Monoclinic C4H4As8 from first principles

C4H4As8 was modelled from C4H4N8 (P21/c) by replacing N by As.

We optimised the atoms and lattice with plane-wave rVV10 in our DFT code, keeping the symmetry. We then ran the hybrid HSE06+D3(BJ) (VASP) on the result. For comparison we relaxed it with the machine-learned potential SevenNet-l3i5+D3(BJ).

Computing times, on virtual CPUs of a shared AMD EPYC server
Method | k-points | One run
rVV10 (our DFT code) | 4×5×3 | 86 s on 2 CPUs
r2SCAN+D3(BJ) (VASP) | 4×5×3 | not given
TASK (VASP) | 4×5×3 | not given
HSE06+D3(BJ) (VASP) | 2×3×2 | not given
DD-RSH-CAM (our DFT code) | 2×3×2 | 1.8 min on 4 CPUs
SevenNet-l3i5+D3(BJ) | n/a | 1.8 s on 1 CPU
One run is the wall time to compute the 32-atom cell from scratch, at fixed geometry with those k-points, plus any analysis of its bands, orbitals and charges, which differs between methods. One run of DD-RSH-CAM (our DFT code) leaves out the run for its permittivity.

An atom moved by 2.7 Å as the cell relaxed, so its bonds may not be those that it was built with. The cell's proportions changed by 77% as it relaxed. The formation energy's elemental references include diamond-cubic C.

The crystal is monoclinic, P21/c (No. 14), with a = 9.561 Å, b = 6.262 Å, c = 12.726 Å, β = 128.9°. Its sites are H 4e (0.010, 0.397, 0.1597), 4e (0.243, 0.136, 0.4537); C 4e (0.031, 0.566, 0.1509), 4e (0.111, 0.198, 0.4123); As 4e (0.896, 0.007, 0.0652), 4e (0.238, 0.019, 0.1803), 4e (0.720, 0.124, 0.2771), 4e (0.587, 0.157, 0.0318).

At 0 K, rVV10 finds no imaginary vibration at the zone centre. In rVV10 it is unstable against its elements.

Property | Method and value
Band gap (eV) | rVV10 gives 0.45, HSE06+D3(BJ) gives 0.76
Formation energy (eV/atom) | rVV10 gives 0.211, SevenNet-l3i5+D3(BJ) gives 0.233
Volume per atom (Å³) | rVV10 gives 18.54, SevenNet-l3i5+D3(BJ) gives 16.39
Bulk modulus (GPa) | SevenNet-l3i5+D3(BJ) gives 25
Harmonic-mean hole mass (m_e) | rVV10 gives 0.95

In rVV10 the gap is indirect; the valence edge is mainly As p; the conduction edge is mainly As p.